Relaxed structures: CaSc2O4

Hydrostatic pressure was applied to CaSc2O4. The atoms and the lattice relaxed at each pressure.

CaSc2O4 (Pnma), at 5 GPa, relaxed in r2SCAN (VASP):
{"group": "Pnma", "cell": {"a": 9.336, "b": 3.123, "c": 11.03}, "sites": [["Ca", "4c", 0.2454, 0.25, 0.8467], ["O", "4c", 0.0194, 0.75, 0.2162], ["O", "4c", 0.0795, 0.25, 0.4233], ["O", "4c", 0.1258, 0.75, 0.9771], ["O", "4c", 0.2093, 0.75, 0.6735], ["Sc", "4c", 0.0727, 0.25, 0.6117], ["Sc", "4c", 0.0793, 0.25, 0.1073]]}

CaSc2O4 (Pnma), at 5 GPa, relaxed in PBEsol (VASP):
{"group": "Pnma", "cell": {"a": 9.254, "b": 3.106, "c": 10.959}, "sites": [["Ca", "4c", 0.246, 0.25, 0.8469], ["O", "4c", 0.0181, 0.75, 0.2163], ["O", "4c", 0.0787, 0.25, 0.4225], ["O", "4c", 0.1271, 0.75, 0.9776], ["O", "4c", 0.21, 0.75, 0.6746], ["Sc", "4c", 0.0746, 0.25, 0.611], ["Sc", "4c", 0.0784, 0.25, 0.1078]]}

CaSc2O4 (Pnma), at 10 GPa, relaxed in r2SCAN (VASP):
{"group": "Pnma", "cell": {"a": 9.215, "b": 3.103, "c": 10.939}, "sites": [["Ca", "4c", 0.2469, 0.25, 0.8466], ["O", "4c", 0.0165, 0.75, 0.2164], ["O", "4c", 0.0783, 0.25, 0.4221], ["O", "4c", 0.1283, 0.75, 0.9784], ["O", "4c", 0.2112, 0.75, 0.6752], ["Sc", "4c", 0.076, 0.25, 0.6107], ["Sc", "4c", 0.0777, 0.25, 0.1079]]}

CaSc2O4 (Pnma), at 10 GPa, relaxed in PBEsol (VASP):
{"group": "Pnma", "cell": {"a": 9.127, "b": 3.086, "c": 10.873}, "sites": [["Ca", "4c", 0.2473, 0.25, 0.8465], ["O", "4c", 0.0154, 0.75, 0.2165], ["O", "4c", 0.0776, 0.25, 0.4214], ["O", "4c", 0.1297, 0.75, 0.9789], ["O", "4c", 0.2118, 0.75, 0.6764], ["Sc", "4c", 0.0769, 0.25, 0.1083], ["Sc", "4c", 0.0778, 0.25, 0.61]]}

CaSc2O4 (Pnma), at 20 GPa, relaxed in r2SCAN (VASP):
{"group": "Pnma", "cell": {"a": 8.96, "b": 3.077, "c": 10.781}, "sites": [["Ca", "4c", 0.2482, 0.75, 0.3466], ["O", "4c", 0.0088, 0.75, 0.2169], ["O", "4c", 0.0734, 0.25, 0.4193], ["O", "4c", 0.135, 0.75, 0.9825], ["O", "4c", 0.2164, 0.75, 0.6794], ["Sc", "4c", 0.0726, 0.25, 0.11], ["Sc", "4c", 0.0856, 0.25, 0.6078]]}

CaSc2O4 (Pnma), at 20 GPa, relaxed in PBEsol (VASP):
{"group": "Pnma", "cell": {"a": 8.818, "b": 3.067, "c": 10.71}, "sites": [["Ca", "4c", 0.2448, 0.75, 0.3467], ["O", "4c", 0.0043, 0.75, 0.2172], ["O", "4c", 0.0694, 0.25, 0.4176], ["O", "4c", 0.1393, 0.75, 0.9852], ["O", "4c", 0.2196, 0.75, 0.6821], ["Sc", "4c", 0.069, 0.25, 0.1114], ["Sc", "4c", 0.0921, 0.25, 0.6055]]}
